Relaxed structures: Zr3W3C5

The amount of Hf in Zr3W3C5 was varied, by putting it in place of one Zr atom (site 1 of 2) in cells of 33 and 22 atoms. In each cell the atoms and the lattice relaxed.

Hf substituting for Zr (site 1 of 2) in Zr3W3C5 (Cm), 11.1% Hf, relaxed in r2SCAN (VASP):
33
Lattice="0.9027 -4.7669 5.2281 0.9027 4.7669 5.2281 -7.3802 0 5.2336" pbc="T T T"
Hf 0.044 0 3.805
Zr -0.035 -3.13 3.943
Zr -0.035 3.13 3.943
C -1.863 -3.198 5.32
C -4.625 -1.569 5.321
C 0.887 -1.553 5.305
C -4.625 1.569 5.321
C 0.887 1.553 5.305
C -1.863 3.198 5.32
W -3.615 -3.044 6.589
W -0.852 -1.726 6.589
W -3.88 0 6.606
W -0.852 1.726 6.589
W -3.615 3.044 6.589
C -0.053 0 7.744
C -0.005 -3.187 7.762
C -2.773 -1.592 7.757
C -5.59 0 7.751
C -2.773 1.592 7.757
C -0.005 3.187 7.762
Zr -1.82 0 9.049
Zr -1.891 -3.136 9.175
Zr -4.656 -1.633 9.174
Zr -4.656 1.633 9.174
Zr -1.891 3.136 9.175
W -5.477 -3.039 11.813
W -5.733 0 11.829
W -0.205 0 11.829
W -5.477 3.039 11.813
C -4.632 -1.591 12.985
C -1.909 0 12.974
C -4.632 1.591 12.985
Zr -3.678 0 14.277

Hf substituting for Zr (site 1 of 2) in Zr3W3C5 (Cm), 11.1% Hf, relaxed in PBEsol (GPAW):
33
Lattice="0.8971 -4.7276 5.1883 0.8971 4.7276 5.1883 -7.3102 0 5.1897" pbc="T T T"
Hf 0.044 0 3.805
Zr -0.031 -3.104 3.902
Zr -0.031 3.104 3.902
C -1.841 -3.17 5.274
C -4.577 -1.557 5.273
C 0.889 -1.548 5.266
C 0.889 1.548 5.266
C -4.577 1.557 5.273
C -1.841 3.17 5.274
W -3.595 -3.034 6.532
W -0.859 -1.695 6.533
W -0.859 1.695 6.533
W -3.595 3.034 6.532
W -3.818 0 6.553
C -0.005 -3.159 7.702
C -2.745 -1.575 7.699
C -5.528 0 7.693
C -0.048 0 7.692
C -2.745 1.575 7.699
C -0.005 3.159 7.702
Zr -1.797 0 8.998
Zr -1.868 -3.108 9.092
Zr -4.607 -1.621 9.091
Zr -4.607 1.621 9.091
Zr -1.868 3.108 9.092
W -5.436 -3.03 11.717
W -5.651 0 11.739
W -0.178 0 11.738
W -5.436 3.03 11.717
C -4.584 -1.574 12.887
C -1.885 0 12.88
C -4.584 1.574 12.887
Zr -3.635 0 14.185

Hf substituting for Zr (site 1 of 2) in Zr3W3C5 (Cm), 16.7% Hf, relaxed in r2SCAN (VASP):
22
Lattice="-5.5217 0 0.0059 0.9006 -4.7634 5.2237 0.9006 4.7634 5.2237" pbc="T T T"
W -2.019 0 1.377
C -0.91 -1.578 2.532
C -3.732 0 2.522
C -0.91 1.578 2.532
Hf 0.043 0 3.804
Zr -0.035 -3.127 3.941
Zr -2.796 -1.628 3.943
Zr -2.796 1.628 3.943
Zr -0.035 3.127 3.941
C -1.865 -3.195 5.316
C 0.888 -1.552 5.301
C 0.888 1.552 5.301
C -1.865 3.195 5.316
W -3.621 -3.04 6.58
W -0.855 -1.723 6.584
W -3.877 0 6.598
W -0.855 1.723 6.584
W -3.621 3.04 6.58
C -0.055 0 7.74
C -2.776 -1.591 7.751
C -2.776 1.591 7.751
Zr -1.823 0 9.044

Hf substituting for Zr (site 1 of 2) in Zr3W3C5 (Cm), 16.7% Hf, relaxed in PBEsol (GPAW):
22
Lattice="-5.4725 0 0.0023 0.8959 -4.7253 5.1858 0.8959 4.7253 5.1858" pbc="T T T"
W -1.979 0 1.364
C -0.904 -1.567 2.513
C -3.69 0 2.505
C -0.904 1.567 2.513
Hf 0.043 0 3.804
Zr -0.032 -3.102 3.9
Zr -2.768 -1.618 3.902
Zr -2.768 1.618 3.902
Zr -0.032 3.102 3.9
C -1.843 -3.168 5.271
C 0.889 -1.548 5.263
C 0.889 1.548 5.263
C -1.843 3.168 5.271
W -3.599 -3.03 6.526
W -0.86 -1.693 6.53
W -0.86 1.693 6.53
W -3.599 3.03 6.526
W -3.815 0 6.55
C -2.747 -1.574 7.696
C -0.049 0 7.69
C -2.747 1.574 7.696
Zr -1.798 0 8.994
